Crystal record: CaLaBi (Cmm2)

CaLaBi was built from Sr2Bi (I4/mmm) by replacing Sr by La, then making a 2 + 2 superlattice of La and Ca (110) planes.

Structure relaxed by PBEsol in the program VASP. Relaxed separately: the machine-learned potential PET-OMAD-S.

Computing times, on virtual CPUs of a shared server
Method | k-points | One run
PBEsol (VASP) | 5×5×5 | 2.2 min on 12 CPUs
PET-OMAD-S | n/a | under 1 s on 1 CPU
One run is the wall time to compute the 12-atom cell from scratch, at fixed geometry with those k-points, plus any analysis of its bands, orbitals and charges, which differs between methods.

The density of states is a broadened average over interpolated bands, and can be 20% or more from the value at the Fermi level itself.

The crystal is orthorhombic (Cmm2). Its primitive cell in POSCAR format:
CaLaBi
1.0
-6.6668 0 0
0 0 -6.7446
3.3334 -8.7008 0
Ca La Bi
4 4 4
Direct
0.2471 0.7497 0
0.7529 0.7497 0
0.1779 0.4965 0.3558
0.8221 0.4965 0.6442
0.778 0.2512 0
0.222 0.2512 0
0.6713 0.0037 0.3426
0.3287 0.0037 0.6574
0.8589 0.9966 0.7179
0.3637 0.5024 0.7275
0.1411 0.9966 0.2821
0.6363 0.5024 0.2725

At 0 K, PET-OMAD-S finds no imaginary vibration in a supercell of 48 atoms.

Method | Formation energy (eV/atom) | Volume per atom (Å³) | Bulk modulus (GPa) | Density of states within 0.4 eV of E_F (states/eV per atom)
PBEsol | −0.735 | 32.60 | n/a | 0.81
PET-OMAD-S | −0.742 | 32.89 | 38 | n/a

It has no band gap in PBEsol, and the states at the Fermi level are mainly La d.